Computed properties of AlAsSiS (P3m1)

This crystal was modelled from AlPSiS (P3m1) by replacing P by As.

Method
Structure relaxed by r2SCAN+D3(BJ) in the program VASP. Relaxed separately: the hybrid HSE06+D3(BJ) (VASP).

Computing times, on virtual CPUs of a shared Intel Xeon server
Method | k-points | One run
r2SCAN+D3(BJ) (VASP) | 9×9×4 | 44 s on 1 CPU
r2SCAN+rVV10 (VASP) | 9×9×4 | 57 s on 1 CPU
r2SCAN0 (VASP) | 5×5×2 | 68 s on 1 CPU
HSE06+D3(BJ) (VASP) | 4×4×2 | 59 s on 1 CPU
RPA@r2SCAN (VASP) | n/a | 20 min on 8 CPUs
One run is the wall time to compute the 4-atom cell from scratch, at fixed geometry with those k-points, plus any analysis of its bands, orbitals and charges, which differs between methods. Semilocal runs correct the energies, forces and stresses of HSE06+D3(BJ) (VASP) for a coarse k-mesh, and a single run's time leaves them out. The RPA's time for a cell covers about twenty starts of its program, on the primitive cell and several k-meshes, which count as one run.

The formation energy's elemental references include the S8 molecule. A mobility here is the drift mobility that phonons alone allow, with no impurities, defects or alloy disorder; a Hall mobility can be 0.6 to 2 times that. It is from the Boltzmann equation at the r2SCAN+D3(BJ) geometry, with bands fitted to a separate HSE06 run and spin–orbit coupling added. The phonons and couplings are PBEsol's, as the program for them takes no meta-GGA. The phonons are adjusted to match the speeds of sound and zone-centre vibrations of r2SCAN+D3(BJ) (VASP), and PBEsol's permittivity is lowered by a rule tuned to measured ones. In tests with r2SCAN the mobility was 0.7 to 1.2 times the highest measured one for the purest crystals (Si, Ge, GaAs and InP). Across 33 crystals this ratio was typically 1.3, as it was with PBEsol, and between 0.8 and 5 in four cases out of five. A change of under about 10% can be numerical. HSE06+D3(BJ) (VASP): In tests on layered crystals, this functional made a layer's own lattice about 1% too small, and put the layers about 3% too close. The HSE06+D3(BJ) k-mesh is coarse, which can put its gap about 0.05 eV off.

Structure
The crystal is trigonal (P3m1). Its primitive cell in extended XYZ format, in Å:
4
Lattice="3.6326 0 0 -1.8163 3.146 0 0 0 7.845" pbc="T T T"
Al 0 0 7.68
Si 0 0 2.257
As 0 2.097 3.355
S 1.816 1.049 6.707

Stability
At 0 K, r2SCAN+D3(BJ) finds no imaginary vibration at the zone centre. The RPA's numerical error is about 5 meV per atom in a crystal with a clear gap and 15 in one without, or at times three times that, so it doesn't resolve smaller differences. In RPA@r2SCAN (VASP), at the r2SCAN+D3(BJ) geometry, this crystal's formation energy from the elements is −0.648 eV/atom.

Properties
Band gap (eV): r2SCAN+D3(BJ) gives 1.34, HSE06+D3(BJ) gives 1.42
Formation energy (eV/atom): r2SCAN+D3(BJ) gives −0.582, HSE06+D3(BJ) gives −0.556
Volume per atom (Å³): r2SCAN+D3(BJ) gives 22.41, HSE06+D3(BJ) gives 21.36
Electron mobility at 300 K (mean over directions), in cm²/(V s): r2SCAN+D3(BJ) gives 58.8

In r2SCAN+D3(BJ) the gap is indirect; the valence edge is mainly As p and S p. r2SCAN0 typically makes a semiconductor's gap 0.7 eV too wide. The hybrid r2SCAN0 in the program VASP disagrees on the band gap, giving 2.57 eV. Local-orbital PBEsol+D3 in the program PySCF disagrees on the band gap, giving 0.96 eV.